Relaxed structures: TaNbCo2Cu2

One point defect at a time was put into TaNbCo2Cu2: Cu vacancy (next to 1 Co and 5 Cu); Co-on-Nb antisite (next to 3 Co, 9 Cu, 1 Nb and 3 Ta). The perfect cell has 36 atoms. Its lattice was held, and the atoms relaxed.

TaNbCo2Cu2 (Cm), relaxed in r2SCAN:
{"group": "Cm", "cell": {"a": 8.289, "b": 4.786, "c": 8.311, "beta": 109.42}, "sites": [["Co", "2a", 0.0609, 0, 0.6863], ["Co", "2a", 0.3148, 0.5, 0.4453], ["Co", "4b", 0.313, 0.2519, 0.6869], ["Cu", "2a", 0.0635, 0.5, 0.1885], ["Cu", "2a", 0.3122, 0, 0.9371], ["Cu", "4b", 0.3126, 0.2511, 0.1887], ["Nb", "2a", 0.1324, 0, 0.3965], ["Nb", "2a", 0.4947, 0.5, 0.9843], ["Ta", "2a", 0.0009, 0.5, 0.5025], ["Ta", "2a", 0.1194, 0.5, 0.8582]]}

TaNbCo2Cu2 (Cm), relaxed in PBEsol:
{"group": "Cm", "cell": {"a": 8.252, "b": 4.764, "c": 8.271, "beta": 109.42}, "sites": [["Co", "2a", 0.061, 0, 0.6868], ["Co", "2a", 0.315, 0.5, 0.4454], ["Co", "4b", 0.313, 0.2519, 0.687], ["Cu", "2a", 0.0636, 0.5, 0.1886], ["Cu", "2a", 0.3123, 0, 0.9373], ["Cu", "4b", 0.3125, 0.2511, 0.1887], ["Nb", "2a", 0.132, 0, 0.3955], ["Nb", "2a", 0.495, 0.5, 0.9851], ["Ta", "2a", 0.0005, 0.5, 0.5015], ["Ta", "2a", 0.1194, 0.5, 0.8583]]}

TaNbCo2Cu2 (Cm), relaxed in r2SCAN+rVV10:
{"group": "Cm", "cell": {"a": 8.265, "b": 4.772, "c": 8.282, "beta": 109.43}, "sites": [["Co", "2a", 0.061, 0, 0.6863], ["Co", "2a", 0.3147, 0.5, 0.4451], ["Co", "4b", 0.313, 0.2519, 0.6869], ["Cu", "2a", 0.0635, 0.5, 0.1884], ["Cu", "2a", 0.3122, 0, 0.9371], ["Cu", "4b", 0.3125, 0.2511, 0.1887], ["Nb", "2a", 0.1321, 0, 0.3956], ["Nb", "2a", 0.495, 0.5, 0.9852], ["Ta", "2a", 0.0009, 0.5, 0.5024], ["Ta", "2a", 0.1196, 0.5, 0.8587]]}

A neutral Cu vacancy (next to 1 Co and 5 Cu) in TaNbCo2Cu2 (Cm), 36-atom cell, relaxed in r2SCAN:
35
Lattice="0 8.2895 0 7.1789 -4.1447 0 -2.393 -1.3816 -7.8387" pbc="T T T"
Nb 2.409 -1.337 -7.635
Nb -0.04 2.729 -7.647
Cu 4.809 -0.014 -7.356
Cu 2.281 4.2 -7.392
Cu 0.048 -0.019 -7.335
Ta 4.778 -2.912 -6.768
Ta 2.496 1.478 -6.707
Ta -0.089 5.563 -6.653
Co 2.366 -2.751 -5.413
Co -1.213 -0.711 -5.388
Co 3.579 -0.687 -5.417
Co -0.006 1.395 -5.387
Co 4.765 1.413 -5.385
Co -1.201 3.462 -5.36
Co 1.175 3.459 -5.371
Co 3.606 3.459 -5.42
Co 1.203 -0.679 -5.31
Ta 4.707 -2.593 -4.021
Ta 2.295 1.24 -3.92
Ta 0.17 5.539 -3.883
Co -0.02 2.754 -3.471
Co 4.76 2.798 -3.494
Co 2.495 -1.426 -3.435
Nb -0.196 0.015 -3.128
Nb 4.865 0.138 -3.114
Nb 2.478 4.003 -3.139
Cu 5.863 -2.013 -1.507
Cu 1.179 2.008 -1.489
Cu 3.612 2.07 -1.457
Cu 6.012 2.107 -1.484
Cu 0.02 4.121 -1.468
Cu 4.69 4.198 -1.483
Cu 1.35 6.149 -1.451
Cu 2.519 -0.099 -1.444
Nb 0.011 -0.012 -0.083

A neutral Cu vacancy (next to 1 Co and 5 Cu) in TaNbCo2Cu2 (Cm), 36-atom cell, relaxed in PBEsol:
35
Lattice="0 8.2515 0 7.146 -4.1258 0 -2.382 -1.3753 -7.8001" pbc="T T T"
Nb -0.026 2.715 -7.658
Nb 2.392 -1.337 -7.622
Cu 2.284 4.174 -7.366
Cu 0.029 -0.028 -7.306
Cu 4.782 0.001 -7.324
Ta 4.762 -2.827 -6.714
Ta 2.435 1.445 -6.678
Ta -0.06 5.508 -6.624
Co 2.365 -2.74 -5.397
Co -1.204 -0.7 -5.356
Co 3.562 -0.688 -5.396
Co 0.002 1.39 -5.367
Co 4.745 1.4 -5.359
Co 1.167 3.445 -5.357
Co 3.585 3.444 -5.401
Co 1.198 -0.68 -5.305
Co -1.195 3.432 -5.343
Ta 4.672 -2.647 -3.938
Ta 2.337 1.235 -3.88
Ta 0.133 5.557 -3.852
Co -0.011 2.741 -3.464
Co 4.732 2.78 -3.476
Co 2.464 -1.422 -3.441
Nb -0.145 0.052 -3.088
Nb 4.865 0.101 -3.107
Nb 2.409 3.987 -3.123
Cu 5.844 -2.001 -1.496
Cu 1.166 1.999 -1.47
Cu 3.594 2.055 -1.455
Cu 5.989 2.117 -1.479
Cu 0.017 4.11 -1.462
Cu 4.662 4.187 -1.492
Cu 2.515 -0.105 -1.441
Cu 1.351 6.122 -1.441
Nb 0.005 -0.003 -0.002

A neutral Cu vacancy (next to 1 Co and 5 Cu) in TaNbCo2Cu2 (Cm), 36-atom cell, relaxed in r2SCAN+rVV10:
35
Lattice="0 8.2649 0 7.1576 -4.1325 0 -2.3859 -1.3775 -7.8104" pbc="T T T"
Nb 2.397 -1.336 -7.622
Nb -0.034 2.722 -7.644
Cu 2.278 4.186 -7.369
Cu 0.042 -0.021 -7.31
Cu 4.792 -0.01 -7.331
Ta 4.766 -2.879 -6.74
Ta 2.472 1.466 -6.685
Ta -0.08 5.536 -6.632
Co 2.362 -2.745 -5.398
Co -1.209 -0.706 -5.367
Co 3.569 -0.687 -5.4
Co -0.003 1.391 -5.368
Co 4.752 1.406 -5.365
Co 1.171 3.448 -5.356
Co 3.594 3.448 -5.403
Co 1.2 -0.678 -5.297
Co -1.197 3.446 -5.345
Ta 4.685 -2.605 -3.982
Ta 2.307 1.233 -3.897
Ta 0.158 5.538 -3.864
Co -0.017 2.747 -3.461
Co 4.745 2.789 -3.481
Co 2.484 -1.425 -3.428
Nb -0.179 0.028 -3.106
Nb 4.86 0.124 -3.101
Nb 2.452 3.992 -3.124
Cu 5.849 -2.006 -1.499
Cu 1.174 2.003 -1.479
Cu 3.602 2.062 -1.452
Cu 5.996 2.106 -1.479
Cu 0.019 4.111 -1.462
Cu 4.675 4.189 -1.482
Cu 2.509 -0.099 -1.44
Cu 1.346 6.133 -1.444
Nb 0.009 -0.009 -0.063

A neutral Co-on-Nb antisite (next to 3 Co, 9 Cu, 1 Nb and 3 Ta) in TaNbCo2Cu2 (Cm), 36-atom cell, relaxed in r2SCAN:
36
Lattice="0 8.2895 0 7.1789 -4.1447 0 -2.393 -1.3816 -7.8387" pbc="T T T"
Co 4.776 2.758 -7.757
Nb 2.387 -1.384 -7.562
Nb -0.005 2.759 -7.562
Cu 4.789 -0.077 -7.336
Cu 0.052 0.03 -7.328
Cu 2.328 4.186 -7.336
Ta 4.784 -3.051 -6.873
Ta 2.653 1.532 -6.862
Ta -0.25 5.668 -6.873
Co 2.391 -2.761 -5.361
Co 1.195 -0.692 -5.353
Co 3.588 -0.694 -5.368
Co -0.002 1.381 -5.353
Co 4.791 1.397 -5.364
Co -1.196 3.452 -5.361
Co 1.193 3.454 -5.368
Co 3.605 3.45 -5.364
Co -1.204 -0.695 -5.343
Ta 4.795 -2.651 -4.078
Ta 2.272 1.312 -4.072
Ta 0.102 5.478 -4.078
Co 2.405 -1.386 -3.462
Co 0.002 2.776 -3.462
Co 4.773 2.756 -3.477
Nb 4.783 0.107 -3.067
Nb 2.484 4.089 -3.067
Nb -0.072 -0.041 -2.986
Cu 3.578 -2.054 -1.484
Cu 5.975 -2.075 -1.482
Cu 2.379 0.011 -1.477
Cu 1.199 2.055 -1.477
Cu 3.61 2.084 -1.452
Cu 5.994 2.073 -1.462
Cu 0.01 4.126 -1.484
Cu 4.793 4.154 -1.462
Cu 1.191 6.212 -1.482

A neutral Co-on-Nb antisite (next to 3 Co, 9 Cu, 1 Nb and 3 Ta) in TaNbCo2Cu2 (Cm), 36-atom cell, relaxed in PBEsol:
36
Lattice="0 8.2515 0 7.146 -4.1258 0 -2.382 -1.3753 -7.8001" pbc="T T T"
Co 4.755 2.745 -7.713
Nb 2.377 -1.378 -7.542
Nb -0.005 2.748 -7.542
Cu 4.768 -0.068 -7.301
Cu 0.05 0.029 -7.292
Cu 2.325 4.163 -7.301
Ta 4.763 -3.013 -6.838
Ta 2.618 1.512 -6.828
Ta -0.228 5.631 -6.838
Co 2.375 -2.746 -5.335
Co -1.198 -0.692 -5.323
Co 1.194 -0.687 -5.325
Co 3.571 -0.696 -5.343
Co 0.002 1.378 -5.325
Co 4.768 1.388 -5.341
Co -1.19 3.43 -5.335
Co 1.183 3.441 -5.343
Co 3.586 3.435 -5.341
Ta 4.773 -2.658 -4.044
Ta 2.278 1.315 -4.04
Ta 0.085 5.463 -4.044
Co 4.751 2.743 -3.459
Co 2.397 -1.379 -3.446
Co 0.004 2.765 -3.446
Nb -0.062 -0.036 -2.972
Nb 4.761 0.091 -3.046
Nb 2.459 4.078 -3.046
Cu 5.949 -2.066 -1.474
Cu 3.562 -2.048 -1.475
Cu 2.369 0.009 -1.468
Cu 1.192 2.047 -1.468
Cu 3.591 2.073 -1.452
Cu 5.966 2.065 -1.458
Cu 0.007 4.109 -1.475
Cu 4.771 4.134 -1.458
Cu 1.185 6.185 -1.474

A neutral Co-on-Nb antisite (next to 3 Co, 9 Cu, 1 Nb and 3 Ta) in TaNbCo2Cu2 (Cm), 36-atom cell, relaxed in r2SCAN+rVV10:
36
Lattice="0 8.2649 0 7.1576 -4.1325 0 -2.3859 -1.3775 -7.8104" pbc="T T T"
Co 4.764 2.75 -7.737
Nb 2.38 -1.379 -7.544
Nb -0.005 2.751 -7.544
Cu 4.775 -0.073 -7.311
Cu 0.05 0.029 -7.302
Cu 2.324 4.171 -7.311
Ta 4.77 -3.033 -6.849
Ta 2.637 1.523 -6.839
Ta -0.242 5.647 -6.849
Co 2.383 -2.753 -5.344
Co -1.2 -0.693 -5.326
Co 1.192 -0.688 -5.334
Co 3.579 -0.693 -5.349
Co 0 1.376 -5.334
Co 4.776 1.393 -5.347
Co -1.193 3.44 -5.344
Co 1.189 3.446 -5.349
Co 3.594 3.44 -5.347
Ta 4.782 -2.65 -4.057
Ta 2.271 1.311 -4.052
Ta 0.096 5.466 -4.057
Co 4.758 2.747 -3.464
Co 2.398 -1.382 -3.449
Co 0.002 2.768 -3.449
Nb -0.066 -0.038 -2.963
Nb 4.769 0.099 -3.047
Nb 2.47 4.08 -3.047
Cu 5.957 -2.069 -1.476
Cu 3.567 -2.049 -1.477
Cu 2.371 0.01 -1.471
Cu 1.195 2.048 -1.471
Cu 5.976 2.068 -1.458
Cu 0.009 4.113 -1.477
Cu 4.779 4.142 -1.458
Cu 1.187 6.193 -1.476
Cu 3.599 2.078 -1.448
